Crystal record: Ir3Sn (Pm-3m)

This crystal was modelled from Rh3Sn (Pm-3m) by replacing Rh by Ir.

We optimised the atoms and lattice with plane-wave r2SCAN in VASP, keeping the symmetry. We then ran RPA@r2SCAN (VASP) on the result. For comparison we relaxed it with the machine-learned potential PET-OMAD-S.

Computing times, on virtual CPUs of a shared AMD EPYC server
Method | k-points | One run
r2SCAN (VASP) | 9×9×9 | not given
r2SCAN (GPAW) | 9×9×9 | 1.7 min on 2 CPUs
LAK (VASP) | 9×9×9 | not given
OFR2 (VASP) | 9×9×9 | not given
RPA@r2SCAN (VASP) | n/a | not given
PET-OMAD-S | n/a | under 1 s on 1 CPU
One run is the wall time to compute the 4-atom cell from scratch, at fixed geometry with those k-points, plus any analysis of its bands, orbitals and charges, which differs between methods. The RPA's time for a cell covers about twenty starts of its program, on the primitive cell and several k-meshes, which count as one run.

The RPA's numerical error is about 5 meV per atom in a crystal with a clear gap and 15 in one without, or at times three times that, so it doesn't resolve smaller differences. The density of states is a broadened average over interpolated bands, and can be 20% or more from the value at the Fermi level itself. The k-mesh alone can make changes of about 3% in the density of states, so its trend here is hardly resolved.

The crystal is cubic (Pm-3m). Its primitive cell in POSCAR format:
Ir3Sn
1.0
3.9606 0 0
0 3.9606 0
0 0 3.9606
Ir Sn
3 1
Direct
0 0.5 0.5
0.5 0 0.5
0.5 0.5 0
0 0 0

At 0 K, PET-OMAD-S finds no imaginary vibration in a supercell of 32 atoms. In r2SCAN it is unstable against its elements.

Property | Method and value
Formation energy (eV/atom) | r2SCAN gives 0.038, RPA@r2SCAN gives −0.031, PET-OMAD-S gives 0.035
Volume per atom (Å³) | r2SCAN gives 15.53, PET-OMAD-S gives 15.23
Bulk modulus (GPa) | PET-OMAD-S gives 285
Density of states within 0.4 eV of E_F (states/eV per atom) | r2SCAN gives 0.96

It has no band gap in r2SCAN, and the states at the Fermi level are mainly Ir d.